Computed properties of Ca4SnTe5 (I4/mmm)

The starting structure is a calculated one from the Alexandria database (agm006089745).

Structure relaxed by r2SCAN in the program VASP. Also run on that structure: the hybrid HSE06 (VASP). Relaxed separately: PBEsol (VASP).

Computing times, on virtual CPUs of a shared Intel Xeon server
Method | k-points | One run
r2SCAN (VASP) | 6×6×6 | 4.7 min on 2 CPUs
PBEsol (VASP) | 6×6×6 | 4.4 min on 1 CPU
TASK (VASP) | 6×6×6 | 39 min on 1 CPU
HSE06 (VASP) | 3×3×3 | 3.8 min on 12 CPUs
One run is the wall time to compute the 10-atom cell from scratch, at fixed geometry with those k-points, plus any analysis of its bands, orbitals and charges, which differs between methods.

Spin-orbit coupling is left out of the properties listed below, though the crystal holds Te.

The crystal is tetragonal (I4/mmm). Its primitive cell in extended XYZ format, in Å:
10
Lattice="0 -4.5159 0 -4.5159 0 0 2.2579 -2.2579 -16.0232" pbc="T T T"
Ca -2.258 -2.258 -9.603
Ca 0 -4.516 -6.42
Ca -2.258 -2.258 -3.208
Ca 0 -4.516 -12.815
Sn 0 0 0
Te -2.258 -2.258 0
Te -2.258 -2.258 -12.816
Te 0 -4.516 -3.207
Te -2.258 -2.258 -6.41
Te 0 -4.516 -9.613

Ca has 6 Te at 3.19 to 3.21 Å; Sn has 6 Te at 3.19 to 3.21 Å.

Band gap (eV): r2SCAN gives 0.89, HSE06 gives 0.99, PBEsol gives 0.66
Formation energy (eV/atom): r2SCAN gives −1.582, PBEsol gives −1.373
Volume per atom (Å³): r2SCAN gives 32.68, PBEsol gives 31.35
Harmonic-mean electron mass (m_e): r2SCAN gives 0.148, PBEsol gives 0.128
Harmonic-mean hole mass (m_e): r2SCAN gives 0.11, PBEsol gives 0.10

In r2SCAN the gap is direct; the valence edge is mainly Te p and Sn s; the conduction edge is mainly Sn p. TASK in the program VASP disagrees on the band gap, giving 1.25 eV. mBJ in the program VASP has no result, as it failed a test of convergence.

At 0 K, PBEsol finds no imaginary vibration at the zone centre, though the machine-learned potential PET-MAD-S 1.6 finds a vibration that is very soft or unstable.